Relaxed structures: ScTi4Tl5

In ScTi4Tl5, every Ti atom was replaced by V, Zr or Hf. Each began in the structure of ScTi4Tl5, and the atoms and the lattice relaxed within its symmetry.

ScTi4Tl5 (P4/mmm), spin-polarized, relaxed in PBEsol (Quantum ESPRESSO):
{"group": "P4/mmm", "cell": {"a": 3.076, "c": 20.765}, "sites": [["Sc", "1a", 0, 0, 0], ["Ti", "2g", 0, 0, 0.2056], ["Ti", "2g", 0, 0, 0.4016], ["Tl", "1d", 0.5, 0.5, 0.5], ["Tl", "2h", 0.5, 0.5, 0.1063], ["Tl", "2h", 0.5, 0.5, 0.3035]]}

ScHf4Tl5 (P4/mmm), held on the lattice of ScTi4Tl5, relaxed in PBEsol (Quantum ESPRESSO):
{"group": "P4/mmm", "cell": {"a": 3.076, "c": 20.765}, "sites": [["Hf", "2g", 0, 0, 0.1995], ["Hf", "2g", 0, 0, 0.3996], ["Sc", "1a", 0, 0, 0], ["Tl", "1d", 0.5, 0.5, 0.5], ["Tl", "2h", 0.5, 0.5, 0.0984], ["Tl", "2h", 0.5, 0.5, 0.2996]]}
